Relaxed structures: Hf4ZnInC2

Films of Hf4ZnInC2 with (11-20) faces were cut to different thicknesses. Each has the bulk's composition, and bare surfaces. The in-plane lattice was held at the bulk's, and all atoms relaxed.

Hf4ZnInC2 (P-6m2), relaxed in PBEsol:
{"group": "P-6m2", "cell": {"a": 3.261, "c": 14.414}, "sites": [["C", "2i", "2/3", "1/3", 0.244], ["Hf", "2g", 0, 0, 0.3285], ["Hf", "2h", "1/3", "2/3", 0.1571], ["In", "1d", "1/3", "2/3", 0.5], ["Zn", "1a", 0, 0, 0]]}

The (11-20) surface of Hf4ZnInC2 (P-6m2), 4.9 Å film, relaxed in r2SCAN:
24
Lattice="14.4989 0 0 0 5.6922 0 0 0 16.2615" pbc="T T F"
Hf 2.349 0.835 6.537
Hf 12.149 0.835 6.537
In 7.249 1.24 6.526
Hf 4.645 2.946 6.537
Hf 9.854 2.946 6.537
C 3.529 4.759 6.608
C 10.97 4.759 6.608
Zn 0 2.446 6.882
Hf 4.81 0.01 8.131
Hf 9.689 0.01 8.131
C 3.522 1.895 8.131
C 10.977 1.895 8.131
Hf 2.208 3.841 8.131
Hf 12.291 3.841 8.131
In 7.249 3.911 8.131
Zn 0 5.678 8.131
Zn 0 2.446 9.38
Hf 2.349 0.835 9.724
Hf 12.149 0.835 9.724
In 7.249 1.24 9.736
Hf 4.645 2.946 9.725
Hf 9.854 2.946 9.725
C 3.529 4.759 9.654
C 10.97 4.759 9.654

The (11-20) surface of Hf4ZnInC2 (P-6m2), 4.9 Å film, relaxed in PBEsol:
24
Lattice="14.414 0 0 0 5.649 0 0 0 16.2615" pbc="T T F"
In 7.207 1.186 6.544
Hf 2.315 0.833 6.572
Hf 12.099 0.833 6.572
Hf 4.653 2.925 6.587
Hf 9.761 2.925 6.587
C 3.499 4.719 6.604
C 10.915 4.719 6.604
Zn 0 2.475 6.871
Hf 4.769 0.01 8.131
Hf 9.645 0.01 8.131
C 3.484 1.883 8.131
C 10.93 1.883 8.131
Hf 2.202 3.804 8.131
Hf 12.212 3.804 8.131
In 7.207 3.903 8.131
Zn 0 5.61 8.131
Zn 0 2.475 9.391
Hf 2.315 0.833 9.689
Hf 12.099 0.833 9.689
In 7.207 1.186 9.718
Hf 4.653 2.925 9.674
Hf 9.761 2.925 9.674
C 3.499 4.719 9.658
C 10.915 4.719 9.658

The (11-20) surface of Hf4ZnInC2 (P-6m2), 6.5 Å film, relaxed in r2SCAN:
32
Lattice="14.4989 0 0 0 5.6922 0 0 0 17.8922" pbc="T T F"
Hf 2.341 0.835 6.536
Hf 12.158 0.835 6.536
Hf 4.664 2.995 6.521
Hf 9.834 2.995 6.521
C 3.521 4.78 6.61
C 10.978 4.78 6.61
In 7.249 1.238 6.673
Zn 0 5.456 7.642
Zn 0 2.203 7.707
C 3.544 1.938 8.046
C 10.955 1.938 8.046
In 7.249 3.961 7.957
Hf 4.774 0.03 8.147
Hf 9.725 0.03 8.147
Hf 2.24 3.865 8.201
Hf 12.259 3.865 8.201
Hf 2.24 1.019 9.691
Hf 12.259 1.019 9.691
Hf 4.774 2.876 9.745
Hf 9.725 2.876 9.745
C 3.544 4.784 9.847
C 10.955 4.784 9.847
In 7.249 1.115 9.935
Zn 0 2.61 10.25
Zn 0 5.049 10.185
In 7.249 4.084 11.219
C 3.521 1.933 11.282
C 10.978 1.933 11.282
Hf 4.664 0.149 11.371
Hf 9.834 0.149 11.371
Hf 2.341 3.681 11.356
Hf 12.158 3.681 11.356

The (11-20) surface of Hf4ZnInC2 (P-6m2), 6.5 Å film, relaxed in PBEsol:
32
Lattice="14.414 0 0 0 5.649 0 0 0 17.8922" pbc="T T F"
Hf 2.327 0.844 6.557
Hf 12.087 0.844 6.557
Hf 4.65 2.963 6.551
Hf 9.764 2.963 6.551
C 3.5 4.745 6.615
C 10.914 4.745 6.615
In 7.207 1.212 6.699
Zn 0 5.401 7.642
Zn 0 2.193 7.719
In 7.207 3.932 7.965
C 3.514 1.924 8.063
C 10.9 1.924 8.063
Hf 4.745 0.031 8.157
Hf 9.669 0.031 8.157
Hf 2.232 3.836 8.198
Hf 12.182 3.836 8.198
Hf 2.232 1.011 9.694
Hf 12.182 1.011 9.694
Hf 4.745 2.856 9.736
Hf 9.669 2.856 9.736
C 3.514 4.749 9.83
C 10.9 4.749 9.83
In 7.207 1.107 9.928
Zn 0 5.017 10.173
Zn 0 2.577 10.25
In 7.207 4.037 11.194
Hf 4.65 0.139 11.341
Hf 9.764 0.139 11.341
C 3.5 1.921 11.278
C 10.914 1.921 11.278
Hf 2.327 3.669 11.335
Hf 12.087 3.669 11.335

The (11-20) surface of Hf4ZnInC2 (P-6m2), 8.2 Å film, relaxed in r2SCAN:
40
Lattice="14.4989 0 0 0 5.6922 0 0 0 19.523" pbc="T T F"
Hf 4.65 2.98 6.503
Hf 9.849 2.98 6.503
Hf 2.295 0.826 6.561
Hf 12.203 0.826 6.561
In 7.249 1.182 6.637
C 3.492 4.761 6.593
C 11.007 4.761 6.593
Zn 0 2.16 7.558
In 7.249 3.937 7.977
Hf 4.756 0.022 8.13
Hf 9.743 0.022 8.13
C 3.537 1.915 8.053
C 10.962 1.915 8.053
Zn 0 5.476 8.098
Hf 2.266 3.818 8.153
Hf 12.233 3.818 8.153
Hf 2.23 1.01 9.761
In 7.249 0.968 9.761
Hf 12.269 1.01 9.761
Hf 4.756 2.868 9.761
Hf 9.742 2.868 9.761
Zn 0 3.29 9.761
C 3.525 4.773 9.761
C 10.973 4.773 9.761
Hf 4.756 0.022 11.393
Hf 9.743 0.022 11.393
Hf 2.266 3.818 11.369
Hf 12.233 3.818 11.369
Zn 0 5.476 11.425
C 3.537 1.915 11.47
C 10.962 1.915 11.47
In 7.249 3.937 11.546
Zn 0 2.16 11.965
In 7.249 1.182 12.886
C 3.492 4.761 12.93
C 11.007 4.761 12.93
Hf 2.295 0.826 12.962
Hf 12.203 0.826 12.962
Hf 4.65 2.98 13.02
Hf 9.849 2.98 13.02

The (11-20) surface of Hf4ZnInC2 (P-6m2), 8.2 Å film, relaxed in PBEsol:
40
Lattice="14.414 0 0 0 5.649 0 0 0 19.523" pbc="T T F"
Hf 2.288 0.837 6.587
Hf 12.126 0.837 6.587
Hf 4.643 2.945 6.55
Hf 9.77 2.945 6.55
C 3.478 4.727 6.601
C 10.936 4.727 6.601
In 7.207 1.15 6.661
Zn 0 2.156 7.6
In 7.207 3.893 7.999
Hf 4.732 0.019 8.136
Hf 9.682 0.019 8.136
C 3.51 1.898 8.082
C 10.904 1.898 8.082
Zn 0 5.427 8.067
Hf 2.258 3.79 8.151
Hf 12.156 3.79 8.151
Hf 2.212 0.996 9.761
In 7.207 0.96 9.761
Hf 12.202 0.996 9.761
Hf 4.727 2.847 9.761
Hf 9.687 2.847 9.761
Zn 0 3.333 9.761
C 3.5 4.737 9.761
C 10.914 4.737 9.761
Hf 4.732 0.019 11.387
Hf 9.682 0.019 11.387
C 3.51 1.898 11.441
C 10.904 1.898 11.441
Hf 2.258 3.79 11.372
Hf 12.156 3.79 11.372
In 7.207 3.893 11.524
Zn 0 5.427 11.456
Zn 0 2.156 11.923
Hf 2.288 0.837 12.936
Hf 12.126 0.837 12.936
In 7.207 1.15 12.862
C 3.478 4.727 12.922
C 10.936 4.727 12.922
Hf 4.643 2.945 12.973
Hf 9.77 2.945 12.973
